Relaxed structures: TaMo

In TaMo, every Ta atom was replaced by Ti or Nb. Each began in the structure of TaMo, and the atoms and the lattice relaxed within its symmetry.

TaMo (Pm-3m), relaxed in vdW-DF-cx (VASP):
{"group": "Pm-3m", "cell": {"a": 3.202}, "sites": [["Mo", "1a", 0, 0, 0], ["Ta", "1b", 0.5, 0.5, 0.5]]}

TaMo (Pm-3m), relaxed in MS2 (VASP):
{"group": "Pm-3m", "cell": {"a": 3.203}, "sites": [["Mo", "1a", 0, 0, 0], ["Ta", "1b", 0.5, 0.5, 0.5]]}

TiMo (Pm-3m), relaxed in PBEsol (GPAW):
{"group": "Pm-3m", "cell": {"a": 3.126}, "sites": [["Mo", "1a", 0, 0, 0], ["Ti", "1b", 0.5, 0.5, 0.5]]}

TiMo (Pm-3m), relaxed in vdW-DF-cx (VASP):
{"group": "Pm-3m", "cell": {"a": 3.129}, "sites": [["Mo", "1a", 0, 0, 0], ["Ti", "1b", 0.5, 0.5, 0.5]]}

NbMo (Pm-3m), relaxed in vdW-DF-cx (VASP):
{"group": "Pm-3m", "cell": {"a": 3.206}, "sites": [["Mo", "1a", 0, 0, 0], ["Nb", "1b", 0.5, 0.5, 0.5]]}

NbMo (Pm-3m), relaxed in MS2 (VASP):
{"group": "Pm-3m", "cell": {"a": 3.22}, "sites": [["Mo", "1a", 0, 0, 0], ["Nb", "1b", 0.5, 0.5, 0.5]]}

NbMo (Pm-3m), relaxed in PBE (SIESTA):
{"group": "Pm-3m", "cell": {"a": 3.233}, "sites": [["Mo", "1a", 0, 0, 0], ["Nb", "1b", 0.5, 0.5, 0.5]]}
